Relaxed structures: MgBi2O6

The Mg and Bi atoms of MgBi2O6 were arranged in different patterns on the sites that they share. All patterns used one cell of 18 atoms with 6 of these sites, and the atoms and the lattice relaxed.

MgBi2O6 (P42/mnm), relaxed in r2SCAN (VASP):
{"group": "P4_2/mnm", "cell": {"a": 4.846, "c": 9.778}, "sites": [["Bi", "4e", 0, 0, 0.333], ["Mg", "2a", 0, 0, 0], ["O", "4f", 0.1972, 0.8028, 0.5], ["O", "8j", 0.1921, 0.8079, 0.1651]]}

MgBi2O6 (P42/mnm), relaxed in SOGGA (VASP):
{"group": "P4_2/mnm", "cell": {"a": 4.841, "c": 9.798}, "sites": [["Bi", "4e", 0, 0, 0.3332], ["Mg", "2a", 0, 0, 0], ["O", "4f", 0.1974, 0.8026, 0.5], ["O", "8j", 0.1916, 0.8084, 0.1649]]}

MgBi2O6 (P-421m), relaxed in PBEsol (VASP):
{"group": "P-42_1m", "cell": {"a": 4.911, "c": 9.846}, "sites": [["Bi", "2c", 0, 0.5, 0.0897], ["Bi", "2c", 0, 0.5, 0.7273], ["Mg", "2c", 0, 0.5, 0.42], ["O", "4e", 0.1894, 0.6894, 0.916], ["O", "4e", 0.1934, 0.6934, 0.2497], ["O", "4e", 0.2019, 0.7019, 0.5791]]}

MgBi2O6 (P-421m), relaxed in SOGGA (VASP):
{"group": "P-42_1m", "cell": {"a": 4.9, "c": 9.826}, "sites": [["Bi", "2c", 0, 0.5, 0.0895], ["Bi", "2c", 0, 0.5, 0.7273], ["Mg", "2c", 0, 0.5, 0.4201], ["O", "4e", 0.1894, 0.6894, 0.9162], ["O", "4e", 0.1935, 0.6935, 0.2492], ["O", "4e", 0.202, 0.702, 0.5796]]}

MgBi2O6 (Cmmm), relaxed in PBEsol (VASP):
{"group": "Cmmm", "cell": {"a": 6.751, "b": 6.955, "c": 9.954}, "sites": [["Bi", "2b", 0, 0.5, 0], ["Bi", "2d", 0, 0, 0.5], ["Bi", "4l", 0, 0.5, 0.3238], ["Mg", "4k", 0, 0, 0.1571], ["O", "4g", 0.1965, 0, 0], ["O", "4j", 0, 0.3101, 0.5], ["O", "8n", 0, 0.2999, 0.1694], ["O", "8o", 0.1895, 0, 0.3336]]}

MgBi2O6 (Cmmm), relaxed in SOGGA (VASP):
{"group": "Cmmm", "cell": {"a": 6.736, "b": 6.941, "c": 9.934}, "sites": [["Bi", "2b", 0, 0.5, 0], ["Bi", "2d", 0, 0, 0.5], ["Bi", "4l", 0, 0.5, 0.3238], ["Mg", "4k", 0, 0, 0.1571], ["O", "4g", 0.1968, 0, 0], ["O", "4j", 0, 0.3101, 0.5], ["O", "8n", 0, 0.3, 0.1695], ["O", "8o", 0.1896, 0, 0.3337]]}
